Relaxed structures: MgHg2Zn5S8

In MgHg2Zn5S8, every S atom was replaced by Se or Te. Each began in the structure of MgHg2Zn5S8, and the atoms and the lattice relaxed within its symmetry.

MgHg2Zn5S8 (P3m1), relaxed in PBEsol:
{"group": "P3m1", "cell": {"a": 3.888, "c": 25.712}, "sites": [["Hg", "1b", "1/3", "2/3", 0.501], ["Hg", "1c", "2/3", "1/3", 0.7586], ["Mg", "1a", 0, 0, 0.245], ["S", "1a", 0, 0, 0.3402], ["S", "1a", 0, 0, 0.7156], ["S", "1a", 0, 0, 0.9739], ["S", "1b", "1/3", "2/3", 0.0923], ["S", "1b", "1/3", "2/3", 0.5982], ["S", "1c", "2/3", "1/3", 0.2107], ["S", "1c", "2/3", "1/3", 0.4581], ["S", "1c", "2/3", "1/3", 0.8558], ["Zn", "1a", 0, 0, 0.6258], ["Zn", "1a", 0, 0, 0.8837], ["Zn", "1b", "1/3", "2/3", 0.0022], ["Zn", "1c", "2/3", "1/3", 0.1207], ["Zn", "1c", "2/3", "1/3", 0.3686]]}

MgHg2Zn5Se8 (P3m1), relaxed in PBEsol:
{"group": "P3m1", "cell": {"a": 4.086, "c": 26.94}, "sites": [["Hg", "1b", "1/3", "2/3", 0.501], ["Hg", "1c", "2/3", "1/3", 0.7576], ["Mg", "1a", 0, 0, 0.2454], ["Se", "1a", 0, 0, 0.3411], ["Se", "1a", 0, 0, 0.716], ["Se", "1a", 0, 0, 0.9734], ["Se", "1b", "1/3", "2/3", 0.0922], ["Se", "1b", "1/3", "2/3", 0.5982], ["Se", "1c", "2/3", "1/3", 0.2109], ["Se", "1c", "2/3", "1/3", 0.4596], ["Se", "1c", "2/3", "1/3", 0.8548], ["Zn", "1a", 0, 0, 0.6257], ["Zn", "1a", 0, 0, 0.8827], ["Zn", "1b", "1/3", "2/3", 0.0017], ["Zn", "1c", "2/3", "1/3", 0.1205], ["Zn", "1c", "2/3", "1/3", 0.3695]]}

MgHg2Zn5Te8 (P3m1), relaxed in r2SCAN:
{"group": "P3m1", "cell": {"a": 4.426, "c": 29.108}, "sites": [["Hg", "1b", "1/3", "2/3", 0.5013], ["Hg", "1c", "2/3", "1/3", 0.7558], ["Mg", "1a", 0, 0, 0.2465], ["Te", "1a", 0, 0, 0.3429], ["Te", "1a", 0, 0, 0.7167], ["Te", "1a", 0, 0, 0.9719], ["Te", "1b", "1/3", "2/3", 0.0916], ["Te", "1b", "1/3", "2/3", 0.5979], ["Te", "1c", "2/3", "1/3", 0.2112], ["Te", "1c", "2/3", "1/3", 0.4624], ["Te", "1c", "2/3", "1/3", 0.8525], ["Zn", "1a", 0, 0, 0.6259], ["Zn", "1a", 0, 0, 0.8808], ["Zn", "1b", "1/3", "2/3", 0.0006], ["Zn", "1c", "2/3", "1/3", 0.1202], ["Zn", "1c", "2/3", "1/3", 0.3719]]}

MgHg2Zn5Te8 (P3m1), relaxed in PBEsol:
{"group": "P3m1", "cell": {"a": 4.393, "c": 28.871}, "sites": [["Hg", "1b", "1/3", "2/3", 0.5016], ["Hg", "1c", "2/3", "1/3", 0.7557], ["Mg", "1a", 0, 0, 0.2469], ["Te", "1a", 0, 0, 0.3437], ["Te", "1a", 0, 0, 0.7168], ["Te", "1a", 0, 0, 0.9716], ["Te", "1b", "1/3", "2/3", 0.0912], ["Te", "1b", "1/3", "2/3", 0.5981], ["Te", "1c", "2/3", "1/3", 0.2107], ["Te", "1c", "2/3", "1/3", 0.463], ["Te", "1c", "2/3", "1/3", 0.8524], ["Zn", "1a", 0, 0, 0.626], ["Zn", "1a", 0, 0, 0.8805], ["Zn", "1b", "1/3", "2/3", 0.0002], ["Zn", "1c", "2/3", "1/3", 0.1196], ["Zn", "1c", "2/3", "1/3", 0.3724]]}

MgHg2Zn5Se8 (P3m1), held on the lattice of MgHg2Zn5S8, relaxed in r2SCAN:
{"group": "P3m1", "cell": {"a": 3.91, "c": 25.902}, "sites": [["Hg", "1b", "1/3", "2/3", 0.5016], ["Hg", "1c", "2/3", "1/3", 0.7602], ["Mg", "1a", 0, 0, 0.2448], ["Se", "1a", 0, 0, 0.339], ["Se", "1a", 0, 0, 0.7151], ["Se", "1a", 0, 0, 0.9747], ["Se", "1b", "1/3", "2/3", 0.0929], ["Se", "1b", "1/3", "2/3", 0.5984], ["Se", "1c", "2/3", "1/3", 0.2111], ["Se", "1c", "2/3", "1/3", 0.4568], ["Se", "1c", "2/3", "1/3", 0.8569], ["Zn", "1a", 0, 0, 0.625], ["Zn", "1a", 0, 0, 0.884], ["Zn", "1b", "1/3", "2/3", 0.0024], ["Zn", "1c", "2/3", "1/3", 0.1206], ["Zn", "1c", "2/3", "1/3", 0.3668]]}

MgHg2Zn5Se8 (P3m1), held on the lattice of MgHg2Zn5S8, relaxed in PBEsol:
{"group": "P3m1", "cell": {"a": 3.888, "c": 25.711}, "sites": [["Hg", "1b", "1/3", "2/3", 0.5018], ["Hg", "1c", "2/3", "1/3", 0.76], ["Mg", "1a", 0, 0, 0.2452], ["Se", "1a", 0, 0, 0.3398], ["Se", "1a", 0, 0, 0.7153], ["Se", "1a", 0, 0, 0.9745], ["Se", "1b", "1/3", "2/3", 0.0927], ["Se", "1b", "1/3", "2/3", 0.5986], ["Se", "1c", "2/3", "1/3", 0.2107], ["Se", "1c", "2/3", "1/3", 0.4572], ["Se", "1c", "2/3", "1/3", 0.8568], ["Zn", "1a", 0, 0, 0.6249], ["Zn", "1a", 0, 0, 0.8837], ["Zn", "1b", "1/3", "2/3", 0.0019], ["Zn", "1c", "2/3", "1/3", 0.1201], ["Zn", "1c", "2/3", "1/3", 0.3671]]}
